Computed properties of Zr3TiH8 (I4/mmm)

This crystal was built from ZrH2 (I4/mmm) by replacing 25% of the Zr by Ti in an ordered pattern.

How was it computed?
PBEsol: plane-wave DFT (VASP), gave the structure
PET-OMAD-S: machine-learned potential, relaxed for itself

Computing times, on virtual CPUs of a shared server
Method | k-points | One run
PBEsol (VASP) | 8×8×8 | 1.8 min on 1 CPU
r2SCAN (VASP) | 8×8×8 | 2.1 min on 2 CPUs
PET-OMAD-S | n/a | under 1 s on 1 CPU
One run is the wall time to compute the 12-atom cell from scratch, at fixed geometry with those k-points, plus any analysis of its bands, orbitals and charges, which differs between methods.

The thermal expansion is from quasi-harmonic theory to first order, for the perfect crystal. Against 85 measured crystals, PBEsol's mean coefficient was typically 8% off in insulators and 12% in metals, mostly too low, and one time in ten a quarter off or more. The phonons were computed in supercells, with k-meshes of their own and a smearing of 0.3 eV. The learned potential's expansion is only a rough guide: typically 10% off PBEsol's, and at times a third or more. A metal's electrons add a small part, which the learned potential leaves out. The heat capacity is that of harmonic phonons and any free electrons at the static lattice, with the work of expansion. Against 97 measured crystals, PBEsol's heat capacity was typically 1.5% off, and one time in ten 5% or more.

Where are the atoms?
data_Zr3TiH8
_symmetry_space_group_name_H-M 'I4/mmm'
_symmetry_Int_Tables_number 139
_cell_length_a 4.848
_cell_length_b 4.848
_cell_length_c 8.642
_cell_angle_alpha 90
_cell_angle_beta 90
_cell_angle_gamma 90
loop_
_atom_site_label
_atom_site_fract_x
_atom_site_fract_y
_atom_site_fract_z
H1 0.2402 0.2402 0.1202
Ti1 0 0 0
Zr1 0 0.5 0.25
Zr2 0 0 0.5

What is known of its stability?
At 0 K, PBEsol finds no imaginary vibration at the zone centre. Its PBEsol energy of mixing from ZrH2 and TiH2 in the I4/mmm structure is +15 meV/atom.

What does the calculation predict?
Property | Method and value
Formation energy (eV/atom) | PBEsol gives −0.638, PET-OMAD-S gives −0.644
Volume per atom (Å³) | PBEsol gives 8.46, PET-OMAD-S gives 8.48
Mean linear thermal expansion coefficient at 300 K (10⁻⁶/K) | PBEsol gives 5.59, PET-OMAD-S gives 8.24
Heat capacity at constant pressure at 300 K (J/(K·mol of atoms)) | PBEsol gives 9.8, PET-OMAD-S gives 10.0

It has no band gap in PBEsol, and the states at the Fermi level are mainly Zr d and Ti d.